Relaxed structures: VTiCN

In VTiCN, every V atom was replaced by Al, Cr or Mo. Each began in the structure of VTiCN, and the atoms and the lattice relaxed within its symmetry.

CrTiCN (P4/mmm), spin-polarized, not the ground state, relaxed in LDA (GPAW):
{"group": "P4/mmm", "cell": {"a": 2.947, "c": 4.057}, "sites": [["C", "1b", 0, 0, 0.5], ["Cr", "1a", 0, 0, 0], ["N", "1c", 0.5, 0.5, 0], ["Ti", "1d", 0.5, 0.5, 0.5]]}

AlTiCN (P4/mmm), held on the lattice of VTiCN, relaxed in LDA (GPAW):
{"group": "P4/mmm", "cell": {"a": 2.946, "c": 4.108}, "sites": [["Al", "1a", 0, 0, 0], ["C", "1b", 0, 0, 0.5], ["N", "1c", 0.5, 0.5, 0], ["Ti", "1d", 0.5, 0.5, 0.5]]}
